Crystal record: EuCu2Al (R-3m)

EuCu2Al was built from BaCu2Al (R-3m) by replacing Ba by Eu.

The geometry is from PBEsol (our DFT code, 420 eV cutoff) under symmetry constraints. Single-point runs followed with optB88-vdW+U+SOC (VASP; U = 6 eV on Eu f). Values from the hybrid HSE06 (our DFT code) follow a separate relaxation.

Computing times, on virtual CPUs of a shared AMD EPYC server
Method | k-points | One run
PBEsol (our DFT code) | 10×10×10 | 50 s on 1 CPU
optB88-vdW+U+SOC (VASP) | 10×10×10 | not given
r2SCAN (our DFT code) | 10×10×10 | 57 s on 1 CPU
HSE06 (our DFT code) | 8×8×8 | 44 s on 8 CPUs
HSE12s (our DFT code) | 8×8×8 | 45 s on 8 CPUs
One run is the wall time to compute the 4-atom cell from scratch, at fixed geometry with those k-points, plus any analysis of its bands, orbitals and charges, which differs between methods.

PBEsol: Without U the 4f levels lie too near the Fermi level. HSE06: An open 4f shell can settle in one of several states, which need not be the lowest. optB88-vdW+U+SOC: An open 4f shell can settle in one of several states; the spins' axis needn't be the easy one; the orbital moments and any gap depend on which of an open shell's states the run finds, which needn't be the lowest. HSE06 tends to make a metal's bands too wide and its moments too large, so a GGA is often nearer to measurement. Bulk EuCu2Al was computed with parallel spins. At its relaxed geometry under PBEsol, the lower of two antiparallel starts ends within 15 meV per magnetic atom, so the true order is left open.

The crystal is trigonal, R-3m (No. 166, hexagonal axes), with a = 4.214 Å, c = 14.858 Å. Its sites are Al 3b (0, 0, 1/2); Cu 6c (0, 0, 0.1947); Eu 3a (0, 0, 0).

Property | PBEsol | HSE06 | optB88-vdW+U+SOC
Formation energy (eV/atom) | −0.270 | −0.254 | n/a
Spin moment per atom (μB) | 1.76 | 1.84 | 1.80
Volume per atom (Å³) | 19.04 | 21.14 | n/a
Bulk modulus (GPa) | 62 | 51 | n/a

It has no band gap in PBEsol, and the states at the Fermi level are mainly Eu f. It has none in HSE06 or HSE12s either.

At 0 K, PBEsol finds no imaginary vibration at the zone centre.